Relaxed structures: Pd6AgAl2

In Pd6AgAl2, a fraction x of the Al atoms was replaced by Ga. Every composition used one cell of 9 atoms with 2 of these sites, and the atoms and the lattice relaxed.

Pd6AgAl2 (Fmmm), relaxed in SCAN+rVV10 (VASP):
{"group": "Fmmm", "cell": {"a": 4.126, "b": 10.271, "c": 12.322}, "sites": [["Ag", "4a", 0, 0, 0], ["Al", "8i", 0, 0, 0.3397], ["Pd", "8h", 0, 0.1634, 0.5], ["Pd", "16m", 0, 0.1526, 0.1736]]}

Pd6AgAlGa (Fmm2), relaxed in PBEsol (our DFT code):
{"group": "Fmm2", "cell": {"a": 4.145, "b": 10.207, "c": 12.388}, "sites": [["Ag", "4a", 0, 0, 0.9996], ["Al", "4a", 0, 0, 0.3422], ["Ga", "4a", 0, 0, 0.6583], ["Pd", "8c", 0, 0.1533, 0.1739], ["Pd", "8c", 0, 0.1536, 0.8268], ["Pd", "8c", 0, 0.1649, 0.4992]]}

Pd6AgAlGa (Fmm2), relaxed in SCAN+rVV10 (VASP):
{"group": "Fmm2", "cell": {"a": 4.159, "b": 10.16, "c": 12.435}, "sites": [["Ag", "4a", 0, 0, 0.0004], ["Al", "4a", 0, 0, 0.3414], ["Ga", "4a", 0, 0, 0.6578], ["Pd", "8c", 0, 0.1519, 0.8268], ["Pd", "8c", 0, 0.1525, 0.1751], ["Pd", "8c", 0, 0.1642, 0.4984]]}

Pd6AgAlGa (Fmm2), relaxed in HSE06 (our DFT code):
{"group": "Fmm2", "cell": {"a": 4.241, "b": 10.028, "c": 12.65}, "sites": [["Ag", "4a", 0, 0, 0.0004], ["Al", "4a", 0, 0, 0.3426], ["Ga", "4a", 0, 0, 0.6573], ["Pd", "8c", 0, 0.1504, 0.8258], ["Pd", "8c", 0, 0.1508, 0.1759], ["Pd", "8c", 0, 0.1634, 0.4982]]}

Pd6AgGa2 (Fmmm), relaxed in PBEsol (our DFT code):
{"group": "Fmmm", "cell": {"a": 4.165, "b": 10.137, "c": 12.458}, "sites": [["Ag", "4a", 0, 0, 0], ["Ga", "8i", 0, 0, 0.3428], ["Pd", "8h", 0, 0.1653, 0.5], ["Pd", "16m", 0, 0.1534, 0.1737]]}

Pd6AgGa2 (Fmmm), relaxed in SCAN+rVV10 (VASP):
{"group": "Fmmm", "cell": {"a": 4.185, "b": 10.072, "c": 12.529}, "sites": [["Ag", "4a", 0, 0, 0], ["Ga", "8i", 0, 0, 0.3432], ["Pd", "8h", 0, 0.1651, 0.5], ["Pd", "16m", 0, 0.1521, 0.1744]]}

Pd6AgGa2 (Fmmm), relaxed in HSE06 (our DFT code):
{"group": "Fmmm", "cell": {"a": 4.254, "b": 10.016, "c": 12.696}, "sites": [["Ag", "4a", 0, 0, 0], ["Ga", "8i", 0, 0, 0.3433], ["Pd", "8h", 0, 0.164, 0.5], ["Pd", "16m", 0, 0.151, 0.175]]}
